WVS2Te2 (P3m1)

WVS2Te2 was built from WMoS2Te2 (P3m1; itself made from MoTe2 by substitution) by replacing Mo by V.

Method
The geometry is from rVV10 (our DFT code, 420 eV cutoff) under symmetry constraints. Single-point runs followed with the hybrid HSE06 (our DFT code) and r2SCAN+rVV10 (VASP).

Computing times, on virtual CPUs of a shared Intel Xeon (Granite Rapids) server
Method | k-points | One run
rVV10 (our DFT code) | 14×14×3 | 3.6 min on 2 CPUs
r2SCAN+rVV10 (VASP) | 14×14×3 | not given
HSE06 (our DFT code) | 8×8×2 | 8.2 min on 4 CPUs
One run is the wall time to compute the 6-atom cell from scratch, at fixed geometry with those k-points, plus any analysis of its bands, orbitals and charges, which differs between methods.

The density of states is a broadened average over interpolated bands, and can be 20% or more from the value at the Fermi level itself. The formation energy's elemental references include the S8 molecule. Bulk WVS2Te2 was computed with parallel spins. At its relaxed geometry under rVV10, the lower of two antiparallel starts ends within 15 meV per magnetic atom, so the true order is left open. The geometry comes from the rVV10 functional, which tends to make lattice constants too large, by up to about 3%.

Structure
The crystal is trigonal (P3m1). Its primitive cell in fractional coordinates:
a, b, c = 3.414, 3.414, 13.233 Å; α, β, γ = 90°, 90°, 120°
S 0.6667 0.3333 0.1178
S 0.3333 0.6667 0.8908
V 0.3333 0.6667 0.2177
Te 0.3333 0.6667 0.633
Te 0.6667 0.3333 0.3618
W 0.6667 0.3333 0.7788

Properties
Property | rVV10 | HSE06 | r2SCAN+rVV10
Formation energy (eV/atom) | −0.478 | n/a | n/a
Spin moment per atom (μB) | 0.13 | 0.21 | 0.17
Volume per atom (Å³) | 22.26 | n/a | n/a
Density of states at E_F (states/eV per atom) | 0.31 | n/a | 0.12

It has no band gap in rVV10, and the states at the Fermi level are mainly V d.